Tetragonal Mn2Fe2Co10NiPd from first principles

Mn2Fe2Co10NiPd was modelled from MnFeCo5Ni (P4/mmm; itself made from FeCo3 by substitution) by replacing 50% of the Ni by Pd in an ordered pattern.

We optimised the atoms and lattice with plane-wave PBEsol in VASP, keeping the symmetry. We then ran all-electron LDA (VWN) (FLEUR) on the result. For comparison we relaxed it with the machine-learned potential PET-OMat-S.

Computing times, on virtual CPUs of a shared server
Method | k-points | One run
PBEsol (VASP) | 6×6×6 | not given
LDA (VWN) (FLEUR) | 6×6×6 | 43 min on 8 CPUs
PET-OMat-S | n/a | under 1 s on 1 CPU
One run is the wall time to compute the 16-atom cell from scratch, at fixed geometry with those k-points, plus any analysis of its bands, orbitals and charges, which differs between methods.

The density of states is a broadened average over interpolated bands, and can be 20% or more from the value at the Fermi level itself. The formation energy's elemental references include antiferromagnetic fcc Mn. The spins were started parallel, and another order may lie lower.

data_Mn2Fe2Co10NiPd
_symmetry_space_group_name_H-M 'I4/mmm'
_symmetry_Int_Tables_number 139
_cell_length_a 4.97
_cell_length_b 4.97
_cell_length_c 13.864
_cell_angle_alpha 90
_cell_angle_beta 90
_cell_angle_gamma 90
loop_
_atom_site_label
_atom_site_fract_x
_atom_site_fract_y
_atom_site_fract_z
Mn1 0 0.5 0.25
Fe1 0 0.5 0
Co1 0.2446 0.2446 0.1291
Co2 0 0 0.2526
Pd1 0 0 0.5
Ni1 0 0 0

Property | PBEsol | PET-OMat-S | LDA (VWN)
Formation energy (eV/atom) | 0.057 | 0.038 | n/a
Spin moment per atom (μB) | 1.34 | n/a | 1.15
Volume per atom (Å³) | 10.70 | 11.35 | n/a
Bulk modulus (GPa) | n/a | 113 | n/a
Density of states within 0.4 eV of E_F (states/eV per atom) | 1.37 | n/a | 1.50

It has no band gap in PBEsol, and the states at the Fermi level are mainly Co d.

At 0 K, PET-OMat-S finds no imaginary vibration in a supercell of 64 atoms. In PBEsol it is unstable against its elements.